Relaxed structures: LaZnGa3

One point defect at a time was put into LaZnGa3: Zn vacancy; La-on-Zn antisite; Ga vacancy (5-fold site). The perfect cell has 30 atoms. Its lattice was held, and the atoms relaxed.

LaZnGa3 (P-1), relaxed in r2SCAN:
{"group": "P-1", "cell": {"a": 5.707, "b": 5.754, "c": 6.042, "alpha": 90.0, "beta": 90.0, "gamma": 90.73}, "sites": [["Ga", "2i", 0.0512, 0.3471, 0.7501], ["Ga", "2i", 0.3406, 0.6653, 0.9992], ["Ga", "2i", 0.3408, 0.6661, 0.4997], ["La", "2i", 0.1611, 0.1699, 0.2502], ["Zn", "2i", 0.3569, 0.0472, 0.7498]]}

LaZnGa3 (P-1), relaxed in PBEsol:
{"group": "P-1", "cell": {"a": 5.667, "b": 5.695, "c": 5.959, "alpha": 90.0, "beta": 90.0, "gamma": 91.11}, "sites": [["Ga", "2i", 0.0579, 0.3498, 0.7502], ["Ga", "2i", 0.3411, 0.6666, 0.0026], ["Ga", "2i", 0.3411, 0.667, 0.4966], ["La", "2i", 0.1601, 0.1691, 0.2501], ["Zn", "2i", 0.3583, 0.0448, 0.7498]]}

A neutral Zn vacancy in LaZnGa3 (P-1), 30-atom cell, relaxed in r2SCAN:
29
Lattice="5.7977 0 -5.7366 -5.7071 -6.0424 -0.0166 -5.6166 6.0424 -5.7698" pbc="T T T"
Ga -1.779 5.998 -9.554
Ga -5.305 1.464 -9.544
Ga -1.752 3.085 -9.539
Ga -3.722 2.796 -7.801
Ga -3.653 -3.016 -7.7
Ga -5.961 -1.52 -7.693
Ga -0.151 -1.495 -7.728
Ga -3.635 -0.09 -7.709
La -0.831 -4.52 -6.713
La -6.555 1.475 -6.737
La -0.84 1.541 -6.717
Zn -1.949 -1.482 -6.033
Zn 3.832 -1.527 -5.981
Zn -9.279 1.478 -5.484
Zn -3.582 1.516 -5.487
Zn 2.108 1.524 -5.451
La -4.485 4.512 -4.895
La -4.757 -1.493 -4.813
La 1.021 -1.522 -4.77
Ga -7.565 -0.025 -3.86
Ga -7.562 -2.987 -3.825
Ga -1.902 -2.989 -3.845
Ga -1.887 -0.051 -3.803
Ga 0.302 1.505 -3.768
Ga -5.379 1.551 -3.778
Ga -3.813 -5.832 -2.044
Ga -0.213 -1.517 -1.979
Ga -3.706 -2.948 -1.914
Ga -3.737 0.036 -1.93

A neutral Zn vacancy in LaZnGa3 (P-1), 30-atom cell, relaxed in PBEsol:
29
Lattice="5.7749 0 -5.696 -5.6667 -5.9592 0.0017 -5.5586 5.9592 -5.6926" pbc="T T T"
Ga -1.718 2.998 -9.466
Ga -5.17 1.446 -9.402
Ga -0.169 -1.479 -7.669
Ga -3.625 2.873 -7.66
Ga -3.606 -2.944 -7.604
Ga -6.017 -1.49 -7.571
Ga -3.597 -0.082 -7.614
La -0.788 -4.461 -6.64
La -6.469 1.477 -6.645
La -0.801 1.507 -6.637
Zn -1.922 -1.476 -5.947
Zn 3.805 -1.492 -5.928
Zn -9.183 1.464 -5.421
Zn -3.53 1.494 -5.437
Zn 2.122 1.503 -5.428
La -4.71 -1.471 -4.751
La -4.482 4.455 -4.804
La 1.02 -1.506 -4.734
Ga -7.506 -2.96 -3.796
Ga -1.872 -2.981 -3.8
Ga -7.507 -0.017 -3.82
Ga -1.864 -0.008 -3.774
Ga 3.817 0.002 -3.786
Ga -5.286 1.524 -3.703
Ga 0.375 1.487 -3.703
Ga -3.729 -5.87 -1.96
Ga -0.26 -1.493 -1.984
Ga -3.687 -2.925 -1.891
Ga -3.693 0 -1.893

A neutral La-on-Zn antisite in LaZnGa3 (P-1), 30-atom cell, relaxed in r2SCAN:
30
Lattice="5.7977 0 -5.7366 -5.7071 -6.0424 -0.0166 -5.6166 6.0424 -5.7698" pbc="T T T"
La 0.955 4.554 -10.189
Ga -5.498 1.561 -9.754
Ga -1.715 3 -9.623
Ga -3.67 2.169 -8.204
Ga -0.141 -1.505 -7.588
Ga 2.074 0.059 -7.619
Ga 2.147 2.908 -7.632
Ga -3.425 -0.27 -7.457
Ga -5.594 -1.564 -7.429
La -0.727 1.441 -6.855
La -0.781 -4.496 -6.841
La -6.405 1.578 -6.794
La -2.639 4.512 -6.682
Zn 3.83 -1.44 -5.957
Zn -1.904 -1.558 -5.888
Zn -9.274 1.414 -5.492
Zn -3.517 1.609 -5.489
Zn 2.153 1.533 -5.392
La -4.721 -1.5 -4.591
La 1.036 -1.513 -4.61
Ga 0.094 1.523 -3.987
Ga -7.623 -2.909 -3.852
Ga -7.597 -0.077 -3.899
Ga 3.825 0.005 -3.804
Ga -5.352 1.473 -3.849
Ga -1.908 -2.943 -3.733
Ga -1.853 -0.138 -3.704
Ga -3.846 -5.236 -2.372
Ga -0.079 -1.455 -1.812
Ga -3.614 -2.735 -1.695

A neutral La-on-Zn antisite in LaZnGa3 (P-1), 30-atom cell, relaxed in PBEsol:
30
Lattice="5.7749 0 -5.696 -5.6667 -5.9592 0.0017 -5.5586 5.9592 -5.6926" pbc="T T T"
La 1.012 4.482 -10.132
Ga -5.419 1.513 -9.621
Ga -1.658 2.994 -9.492
Ga -1.726 5.902 -9.422
Ga -3.632 2.2 -8.078
Ga -0.16 -1.492 -7.549
Ga 2.083 0.05 -7.537
Ga 2.153 2.878 -7.55
Ga -5.577 -1.53 -7.388
Ga -3.389 -0.259 -7.4
La -0.751 -4.45 -6.765
La -0.706 1.423 -6.769
La -6.349 1.557 -6.685
La -2.597 4.456 -6.55
Zn 3.822 -1.414 -5.918
Zn -1.882 -1.563 -5.822
Zn -9.184 1.41 -5.399
Zn -3.463 1.564 -5.427
Zn 2.179 1.511 -5.333
La -4.679 -1.47 -4.56
La 1.043 -1.49 -4.59
Ga 0.136 1.522 -3.937
Ga -7.561 -2.877 -3.798
Ga -7.52 -0.056 -3.835
Ga -5.269 1.465 -3.766
Ga -1.886 -2.91 -3.672
Ga -1.851 -0.094 -3.696
Ga -3.808 -5.205 -2.317
Ga -0.062 -1.452 -1.814
Ga -3.612 -2.707 -1.678

A neutral Ga vacancy (5-fold site) in LaZnGa3 (P-1), 30-atom cell, relaxed in r2SCAN:
29
Lattice="5.7977 0 -5.7366 -5.7071 -6.0424 -0.0166 -5.6166 6.0424 -5.7698" pbc="T T T"
Ga -1.876 2.862 -9.66
Ga -1.784 -0.019 -9.579
Ga -5.257 1.425 -9.5
Ga -0.209 -1.486 -7.762
Ga -3.633 -2.962 -7.668
Ga -3.637 -0.05 -7.667
Ga -9.338 -0.008 -7.725
Ga -3.597 3.039 -7.688
La -6.536 1.461 -6.765
La -0.811 -4.53 -6.738
La -0.816 1.562 -6.733
Zn -7.588 -1.513 -6.174
Zn -1.901 -1.491 -5.982
Zn 3.803 -1.525 -5.976
Zn -9.307 1.451 -5.52
Zn -3.602 1.543 -5.514
Zn 2.107 1.528 -5.526
La -4.722 -1.471 -4.821
La 1.014 -1.538 -4.766
La -4.759 4.512 -4.612
Ga -1.978 -5.888 -3.912
Ga -7.574 -3.014 -3.834
Ga -1.881 -3.012 -3.823
Ga -1.872 0.012 -3.81
Ga 0.379 1.521 -3.763
Ga -5.351 1.575 -3.752
Ga -3.739 -2.993 -1.951
Ga -0.218 -1.532 -1.944
Ga -3.715 -0.032 -1.935

A neutral Ga vacancy (5-fold site) in LaZnGa3 (P-1), 30-atom cell, relaxed in PBEsol:
29
Lattice="5.7749 0 -5.696 -5.6667 -5.9592 0.0017 -5.5586 5.9592 -5.6926" pbc="T T T"
Ga -1.746 -0.004 -9.494
Ga -1.803 2.886 -9.515
Ga -5.169 1.412 -9.375
Ga -0.211 -1.469 -7.69
Ga -3.595 -2.912 -7.581
Ga -3.598 -0.068 -7.58
Ga -9.264 -0.002 -7.606
Ga -3.575 2.979 -7.599
La -0.78 -4.465 -6.658
La -6.462 1.452 -6.665
La -0.782 1.531 -6.655
Zn -7.488 -1.492 -6.152
Zn -1.89 -1.474 -5.914
Zn 3.775 -1.498 -5.922
Zn 2.127 1.499 -5.465
Zn -9.207 1.457 -5.426
Zn -3.546 1.506 -5.443
La -4.678 -1.457 -4.747
La 1.004 -1.514 -4.72
La -4.677 4.452 -4.601
Ga -1.923 -5.866 -3.826
Ga -1.865 -2.993 -3.785
Ga -1.853 0.02 -3.767
Ga -1.846 2.979 -3.793
Ga -5.282 1.549 -3.686
Ga 0.408 1.499 -3.713
Ga -3.704 -2.941 -1.905
Ga -0.259 -1.506 -1.944
Ga -3.688 -0.029 -1.897
